Relaxed structures: KZn2GaSe4

In KZn2GaSe4, a fraction x of the Zn atoms was replaced by Hg. Every composition used one cell of 8 atoms with 2 of these sites, and the atoms and the lattice relaxed.

KZn2GaSe4 (I-4), relaxed in HSE06:
{"group": "I-4", "cell": {"a": 6.019, "c": 11.949}, "sites": [["Ga", "2c", 0, 0.5, 0.25], ["K", "2a", 0, 0, 0], ["Se", "8g", 0.2071, 0.7799, 0.3568], ["Zn", "2b", 0, 0, 0.5], ["Zn", "2d", 0, 0.5, 0.75]]}

KZn2GaSe4 (I-4), relaxed in PBEsol:
{"group": "I-4", "cell": {"a": 5.972, "c": 11.795}, "sites": [["Ga", "2c", 0, 0.5, 0.25], ["K", "2a", 0, 0, 0], ["Se", "8g", 0.2088, 0.7827, 0.3573], ["Zn", "2b", 0, 0, 0.5], ["Zn", "2d", 0, 0.5, 0.75]]}

KZn2GaSe4 (I-4), relaxed in r2SCAN:
{"group": "I-4", "cell": {"a": 6.013, "c": 11.818}, "sites": [["Ga", "2c", 0, 0.5, 0.25], ["K", "2a", 0, 0, 0], ["Se", "8g", 0.2075, 0.7814, 0.357], ["Zn", "2b", 0, 0, 0.5], ["Zn", "2d", 0, 0.5, 0.75]]}

KZnHgGaSe4 (I-4), unstable to distortion according to a learned potential, relaxed in PBEsol:
{"group": "I-4", "cell": {"a": 5.821, "c": 13.147}, "sites": [["Ga", "2c", 0, 0.5, 0.25], ["Hg", "2b", 0, 0, 0.5], ["K", "2a", 0, 0, 0], ["Se", "8g", 0.2239, 0.7694, 0.3514], ["Zn", "2d", 0, 0.5, 0.75]]}

KZnHgGaSe4 (I-4), unstable to distortion according to a learned potential, relaxed in r2SCAN:
{"group": "I-4", "cell": {"a": 5.849, "c": 13.261}, "sites": [["Ga", "2c", 0, 0.5, 0.25], ["Hg", "2b", 0, 0, 0.5], ["K", "2a", 0, 0, 0], ["Se", "8g", 0.2234, 0.7677, 0.3507], ["Zn", "2d", 0, 0.5, 0.75]]}

KHg2GaSe4 (I-4), unstable to distortion according to a learned potential, relaxed in HSE06:
{"group": "I-4", "cell": {"a": 6.154, "c": 12.912}, "sites": [["Ga", "2c", 0, 0.5, 0.25], ["Hg", "2b", 0, 0, 0.5], ["Hg", "2d", 0, 0.5, 0.75], ["K", "2a", 0, 0, 0], ["Se", "8g", 0.204, 0.7568, 0.3557]]}

KHg2GaSe4 (I-4), unstable to distortion according to a learned potential, relaxed in PBEsol:
{"group": "I-4", "cell": {"a": 6.091, "c": 12.899}, "sites": [["Ga", "2c", 0, 0.5, 0.25], ["Hg", "2b", 0, 0, 0.5], ["Hg", "2d", 0, 0.5, 0.75], ["K", "2a", 0, 0, 0], ["Se", "8g", 0.2054, 0.7573, 0.3561]]}

KHg2GaSe4 (I-4), unstable to distortion according to a learned potential, relaxed in r2SCAN:
{"group": "I-4", "cell": {"a": 6.137, "c": 12.976}, "sites": [["Ga", "2c", 0, 0.5, 0.25], ["Hg", "2b", 0, 0, 0.5], ["Hg", "2d", 0, 0.5, 0.75], ["K", "2a", 0, 0, 0], ["Se", "8g", 0.2039, 0.7552, 0.3556]]}
